Relaxed structures: MgLaZnIn

In MgLaZnIn, a fraction x of the Zn atoms was replaced by Cd. Every composition used one cell of 16 atoms with 4 of these sites, and the atoms and the lattice relaxed.

MgLaZnIn (F-43m), relaxed in PBEsol:
{"group": "F-43m", "cell": {"a": 7.235}, "sites": [["In", "4d", 0.25, 0.25, 0.75], ["La", "4a", 0, 0, 0], ["Mg", "4b", 0, 0, 0.5], ["Zn", "4c", 0.25, 0.25, 0.25]]}

MgLaZnIn (F-43m), relaxed in r2SCAN+D3(BJ)+SOC:
{"group": "F-43m", "cell": {"a": 7.265}, "sites": [["In", "4d", 0.25, 0.25, 0.75], ["La", "4a", 0, 0, 0], ["Mg", "4b", 0, 0, 0.5], ["Zn", "4c", 0.25, 0.25, 0.25]]}

MgLaZnIn (F-43m), relaxed in PBE0:
{"group": "F-43m", "cell": {"a": 7.328}, "sites": [["In", "4d", 0.25, 0.25, 0.75], ["La", "4a", 0, 0, 0], ["Mg", "4b", 0, 0, 0.5], ["Zn", "4c", 0.25, 0.25, 0.25]]}

MgLaZnIn (F-43m), relaxed in HSE06:
{"group": "F-43m", "cell": {"a": 7.334}, "sites": [["In", "4d", 0.25, 0.25, 0.75], ["La", "4a", 0, 0, 0], ["Mg", "4b", 0, 0, 0.5], ["Zn", "4c", 0.25, 0.25, 0.25]]}

Mg4La4Zn3CdIn4 (P-43m), relaxed in PBEsol:
{"group": "P-43m", "cell": {"a": 7.274}, "sites": [["Cd", "1a", 0, 0, 0], ["In", "1b", 0.5, 0.5, 0.5], ["In", "3d", 0, 0, 0.5], ["La", "4e", 0.2544, 0.2544, 0.7456], ["Mg", "4e", 0.2513, 0.2513, 0.2513], ["Zn", "3c", 0, 0.5, 0.5]]}

Mg4La4Zn3CdIn4 (P-43m), relaxed in r2SCAN+D3(BJ)+SOC:
{"group": "P-43m", "cell": {"a": 7.304}, "sites": [["Cd", "1a", 0, 0, 0], ["In", "1b", 0.5, 0.5, 0.5], ["In", "3d", 0, 0, 0.5], ["La", "4e", 0.2544, 0.2544, 0.7456], ["Mg", "4e", 0.2513, 0.2513, 0.2513], ["Zn", "3c", 0, 0.5, 0.5]]}

Mg2La2ZnCdIn2 (P-4m2), relaxed in r2SCAN:
{"group": "P-4m2", "cell": {"a": 5.225, "c": 7.418}, "sites": [["Cd", "1d", 0, 0, 0.5], ["In", "1a", 0, 0, 0], ["In", "1c", 0.5, 0.5, 0.5], ["La", "2g", 0, 0.5, 0.2403], ["Mg", "2g", 0, 0.5, 0.7525], ["Zn", "1b", 0.5, 0.5, 0]]}

Mg2La2ZnCdIn2 (P-4m2), relaxed in PBEsol:
{"group": "P-4m2", "cell": {"a": 5.164, "c": 7.331}, "sites": [["Cd", "1d", 0, 0, 0.5], ["In", "1a", 0, 0, 0], ["In", "1c", 0.5, 0.5, 0.5], ["La", "2g", 0, 0.5, 0.2404], ["Mg", "2g", 0, 0.5, 0.7525], ["Zn", "1b", 0.5, 0.5, 0]]}

Mg2La2ZnCdIn2 (P-4m2), relaxed in r2SCAN+D3(BJ)+SOC:
{"group": "P-4m2", "cell": {"a": 5.185, "c": 7.363}, "sites": [["Cd", "1d", 0, 0, 0.5], ["In", "1a", 0, 0, 0], ["In", "1c", 0.5, 0.5, 0.5], ["La", "2g", 0, 0.5, 0.2403], ["Mg", "2g", 0, 0.5, 0.7525], ["Zn", "1b", 0.5, 0.5, 0]]}

Mg4La4ZnCd3In4 (P-43m), relaxed in PBEsol:
{"group": "P-43m", "cell": {"a": 7.35}, "sites": [["Cd", "3d", 0, 0, 0.5], ["In", "1a", 0, 0, 0], ["In", "3c", 0, 0.5, 0.5], ["La", "4e", 0.2553, 0.2553, 0.2553], ["Mg", "4e", 0.2512, 0.2512, 0.7488], ["Zn", "1b", 0.5, 0.5, 0.5]]}

Mg4La4ZnCd3In4 (P-43m), relaxed in r2SCAN+D3(BJ)+SOC:
{"group": "P-43m", "cell": {"a": 7.382}, "sites": [["Cd", "3d", 0, 0, 0.5], ["In", "1a", 0, 0, 0], ["In", "3c", 0, 0.5, 0.5], ["La", "4e", 0.2554, 0.2554, 0.2554], ["Mg", "4e", 0.2511, 0.2511, 0.7489], ["Zn", "1b", 0.5, 0.5, 0.5]]}

Mg4La4ZnCd3In4 (P-43m), relaxed in HSE06 (doubtful: the cells may be in different spin or electronic states, so their differences needn't come from the stated change):
{"group": "P-43m", "cell": {"a": 7.462}, "sites": [["Cd", "3d", 0, 0, 0.5], ["In", "1a", 0, 0, 0], ["In", "3c", 0, 0.5, 0.5], ["La", "4e", 0.256, 0.256, 0.256], ["Mg", "4e", 0.2505, 0.2505, 0.7495], ["Zn", "1b", 0.5, 0.5, 0.5]]}

MgLaCdIn (F-43m), relaxed in r2SCAN:
{"group": "F-43m", "cell": {"a": 7.477}, "sites": [["Cd", "4c", 0.25, 0.25, 0.25], ["In", "4d", 0.25, 0.25, 0.75], ["La", "4a", 0, 0, 0], ["Mg", "4b", 0, 0, 0.5]]}

MgLaCdIn (F-43m), relaxed in PBEsol:
{"group": "F-43m", "cell": {"a": 7.387}, "sites": [["Cd", "4c", 0.25, 0.25, 0.25], ["In", "4d", 0.25, 0.25, 0.75], ["La", "4a", 0, 0, 0], ["Mg", "4b", 0, 0, 0.5]]}

MgLaCdIn (F-43m), relaxed in r2SCAN+D3(BJ)+SOC:
{"group": "F-43m", "cell": {"a": 7.42}, "sites": [["Cd", "4c", 0.25, 0.25, 0.25], ["In", "4d", 0.25, 0.25, 0.75], ["La", "4a", 0, 0, 0], ["Mg", "4b", 0, 0, 0.5]]}

MgLaCdIn (F-43m), relaxed in PBE0:
{"group": "F-43m", "cell": {"a": 7.485}, "sites": [["Cd", "4c", 0.25, 0.25, 0.25], ["In", "4d", 0.25, 0.25, 0.75], ["La", "4a", 0, 0, 0], ["Mg", "4b", 0, 0, 0.5]]}

MgLaCdIn (F-43m), relaxed in HSE06:
{"group": "F-43m", "cell": {"a": 7.491}, "sites": [["Cd", "4c", 0.25, 0.25, 0.25], ["In", "4d", 0.25, 0.25, 0.75], ["La", "4a", 0, 0, 0], ["Mg", "4b", 0, 0, 0.5]]}
